Computed properties of AlGa3Sn4Te4 (Pm)

This crystal was derived from GaSnTe (R-3m) by replacing 25% of the Ga by Al in an ordered pattern.

Method
We optimised the atoms and lattice with plane-wave rVV10 in the DFT code, keeping the symmetry. For comparison we relaxed it with r2SCAN+D3(BJ) and the hybrid HSE06+D3(BJ).

Computing times, on virtual CPUs of a shared AMD EPYC server
Method | k-points | One run
rVV10 | 7×4×3 | 2.5 min on 1 CPU
r2SCAN+D3(BJ) | 7×4×3 | 1.8 min on 1 CPU
HSE06+D3(BJ) | 7×4×3 | 1.7 min on 8 CPUs
One run is the wall time to compute the 12-atom cell from scratch, at fixed geometry with those k-points, plus any analysis of its bands, orbitals and charges, which differs between methods.

HSE06+D3(BJ): In tests on layered crystals, this functional made a layer's own lattice about 1% too small, and put the layers about 3% too close. The density of states is a broadened average over interpolated bands, and can be 20% or more from the value at the Fermi level itself. The geometry comes from the rVV10 functional, which tends to make lattice constants too large, by up to about 3%.

Structure
data_AlGa3Sn4Te4
_symmetry_space_group_name_H-M 'Pm'
_symmetry_Int_Tables_number 6
_cell_length_a 7.592
_cell_length_b 4.388
_cell_length_c 12.417
_cell_angle_alpha 90
_cell_angle_beta 101.71
_cell_angle_gamma 90
loop_
_atom_site_label
_atom_site_fract_x
_atom_site_fract_y
_atom_site_fract_z
Al1 0.7606 0 0.2746
Ga1 0.2498 0.5 0.2628
Ga2 0.2463 0 0.733
Ga3 0.7432 0.5 0.7313
Sn1 0.6877 0 0.0533
Sn2 0.1781 0.5 0.0421
Sn3 0.3237 0 0.9533
Sn4 0.8112 0.5 0.9511
Te1 0.8805 0 0.6357
Te2 0.3773 0.5 0.6341
Te3 0.121 0 0.3653
Te4 0.6206 0.5 0.3633

Properties
Property | Method and value
Formation energy (eV/atom) | rVV10 gives −0.169, r2SCAN+D3(BJ) gives −0.215, HSE06+D3(BJ) gives −0.194
Volume per atom (Å³) | rVV10 gives 33.75, r2SCAN+D3(BJ) gives 32.29, HSE06+D3(BJ) gives 30.79
Bulk modulus (GPa) | rVV10 gives 27, r2SCAN+D3(BJ) gives 27
Density of states within 0.4 eV of E_F (states/eV per atom) | rVV10 gives 0.17, r2SCAN+D3(BJ) gives 0.09

It has no band gap in rVV10, and the states at the Fermi level are mainly Sn p and Te p.

Stability
At 0 K, rVV10 finds no imaginary vibration at the zone centre.